Relaxed structures: MgGeF4

Sheets with different numbers of (001) layers were taken from layered MgGeF4, stacked as in the bulk. Indices refer to the conventional cell of the ordered crystal (P1). Each sheet stands free in vacuum, and its atoms and in-plane lattice relaxed.

A sheet of MgGeF4 (P1), 1 layer, relaxed in rVV10:
12
Lattice="5.6647 -0.0009 0 -0.0008 4.8249 0 0 0 17.9886" pbc="T T F"
Ge 1.08 2.271 6.587
F 2.665 3.164 7.146
F 0.099 3.713 7.303
F 4.397 1.204 8.183
F 1.456 1.253 8.26
Mg 3.156 2.409 8.986
Mg 5.646 4.822 8.995
F 1.448 3.558 9.728
F 4.379 3.627 9.794
F 0.104 1.108 10.687
F 2.677 1.647 10.828
Ge 1.1 2.54 11.403

A sheet of MgGeF4 (P1), 2 layers, relaxed in rVV10:
24
Lattice="5.6341 -0.0003 0 -0.0003 4.8042 0 0 0 24.2449" pbc="T T F"
Ge 1.052 2.254 6.584
F 2.644 3.156 7.118
F 0.08 3.698 7.31
F 4.393 1.22 8.198
F 1.464 1.245 8.254
Mg 3.127 2.426 8.971
Mg 0.01 4.8 9.003
F 1.469 3.545 9.731
F 4.346 3.637 9.819
F 0.095 1.103 10.701
F 2.691 1.595 10.804
Ge 1.128 2.517 11.484
Ge 3.955 0 12.757
F 5.523 0.92 13.433
F 2.931 1.419 13.539
F 1.554 3.691 14.418
F 4.307 3.776 14.51
Mg 2.846 2.524 15.238
Mg 0.329 0.093 15.265
F 1.59 1.304 16.039
F 4.298 1.271 15.987
F 2.918 3.627 16.932
F 5.484 4.164 17.119
Ge 3.895 0.262 17.658
